Crystal record: Er3Co11B4 (P6/mmm)

The starting structure is Materials Project mp-1181434.

Method
VASP relaxed the atoms and the lattice in PBE, with PBE PAW potentials (B, Co, Er_3), a 520 eV cutoff, Gaussian smearing of 0.1 eV and 6×6×3 k-points along the computed cell's own vectors. The spins are collinear and spin–orbit coupling is left out, so no moment has an orbital part. An atom's moment is the part within a sphere round it, so the atoms' moments needn't add up to the cell's. In a test, such moments on V to Ni lay typically 0.2 to 0.4 μB from measured ordered moments.

Computing times, on virtual CPUs of a shared Intel Xeon server
Method | k-points | Work | Runs | Total CPU time
PBE (VASP) | 6×6×3 | 1 cell of 18 atoms, relaxed | 6 | 1.8 h
A total includes any relaxation, mostly from another method's geometry, and further runs for band edges, spin states, other properties or references, whose cells and meshes can differ.

The 4f electrons of Er are frozen in the core, as in Er³⁺, so no computed moment includes theirs. By Hund's rules the free ion has 9 μB, from spin and orbit together, and a crystal's field can lower that. The PBE formation energy is against the pure elements, each relaxed by the same method, and has no fitted corrections. In a test on known compounds, such values lay typically 0.05 eV per atom from measured enthalpies, and over 0.18 in one case of ten. It doesn't show whether the crystal is stable against other compounds.

Results
Property | Method and value
Net spin moment of the 18-atom cell, without the 4f electrons of Er | PBE gives 6.86 μB
Formation energy | PBE gives −0.388 eV/atom
Volume | PBE gives 11.69 Å³ per atom

In PBE the state given has parallel spins, and no gap or one of under 0.1 eV. Its spins started with sizes of 2.5 μB on Co. The crystal was first relaxed from a start with parallel spins, and two other patterns of signs were then tried at that geometry. Both ended with much the same moments as the first. An order that wasn't tried may lie lower. The relaxation kept the symmetry of the atoms and their starting spins. Any distortions of under 0.02 Å were then averaged out.

Structure
The crystal is hexagonal (P6/mmm). Its 18-atom cell in fractional coordinates:
a, b, c = 5, 5, 9.719 Å; α, β, γ = 90°, 90°, 120°
B 0.3333 0.6667 0.6505
B 0.6667 0.3333 0.6505
B 0.6667 0.3333 0.3495
B 0.3333 0.6667 0.3495
Co 0.3333 0.6667 0
Co 0.6667 0.3333 0
Co 0.5 0 0.5
Co 0 0.5 0.5
Co 0.5 0.5 0.5
Co 0.5 0 0.7978
Co 0 0.5 0.7978
Co 0.5 0.5 0.7978
Co 0.5 0 0.2022
Co 0 0.5 0.2022
Co 0.5 0.5 0.2022
Er 0 0 0
Er 0 0 0.6584
Er 0 0 0.3416

Spin moments in μB, without the 4f electrons of Er, in the same order of atoms:
PBE: −0.02 −0.02 −0.02 −0.02 1.59 1.59 0.12 0.12 0.12 0.66 0.66 0.66 0.66 0.66 0.66 −0.22 −0.12 −0.12